Relaxed structures: CaSe

In CaSe, every Ca atom was replaced by Sn or Pb. Each began in the structure of CaSe, and the atoms and the lattice relaxed within its symmetry.

PbSe (Fm-3m), held on the lattice of CaSe, relaxed in PBE (Quantum ESPRESSO):
{"group": "Fm-3m", "cell": {"a": 5.958}, "sites": [["Pb", "4a", 0, 0, 0], ["Se", "4b", 0, 0, 0.5]]}
